Computed properties of Na4WO5 (I4)

This crystal was modelled from Cs4WO5 (I4) by replacing Cs by Na.

We optimised the atoms and lattice with plane-wave HSE06 in our DFT code, keeping the symmetry. For comparison we relaxed it with r2SCAN (our DFT code) and the machine-learned potential SevenNet-l3i5.

Computing times, on virtual CPUs of a shared AMD EPYC server
Method | k-points | One run
HSE06 (our DFT code) | 5×5×5 | 68 s on 2 CPUs
r2SCAN (our DFT code) | 5×5×5 | 30 s on 1 CPU
MGGAC (VASP) | 5×5×5 | not given
DD-PBE0 (VASP) | 3×3×3 | not given
SevenNet-l3i5 | n/a | under 1 s on 1 CPU
One run is the wall time to compute the 10-atom cell from scratch, at fixed geometry with those k-points, plus any analysis of its bands, orbitals and charges, which differs between methods. One run of DD-PBE0 (VASP) leaves out the run for its permittivity.

Spin-orbit coupling is left out of the properties listed below, though the crystal holds W.

The crystal is tetragonal (I4). Its primitive cell in extended XYZ format, in Å:
10
Lattice="-3.5642 3.5642 2.511 3.5642 -3.5642 2.511 3.5642 3.5642 -2.511" pbc="T T T"
O 0 0 4.52
O 1.756 0.561 2.334
O 4.125 1.809 -0.177
O 1.809 3.004 -0.177
O -0.561 1.756 2.334
Na 2.163 0.665 -0.003
Na 0.665 4.965 -0.003
Na 1.401 2.899 2.508
Na 2.899 -1.401 2.508
W 0 0 2.726

Na has 6 O at 2.28 to 2.72 Å; W has 5 O at 1.79 to 1.88 Å.

At 0 K, PBEsol in our DFT code finds no imaginary vibration at the zone centre.

Property | Method and value
Band gap (eV) | HSE06 gives 5.27, r2SCAN gives 4.10
Formation energy (eV/atom) | HSE06 gives −1.972, r2SCAN gives −2.149
Volume per atom (Å³) | HSE06 gives 12.76, r2SCAN gives 12.41, SevenNet-l3i5 gives 13.38
Bulk modulus (GPa) | SevenNet-l3i5 gives 41
Shear modulus (GPa) | SevenNet-l3i5 gives 23
Debye temperature from elasticity (K) | SevenNet-l3i5 gives 320

In HSE06 the gap is direct. The hybrid DD-PBE0 in the program VASP disagrees on the band gap, giving 6.88 eV. mBJ in the program VASP has no result, as it failed a test of convergence.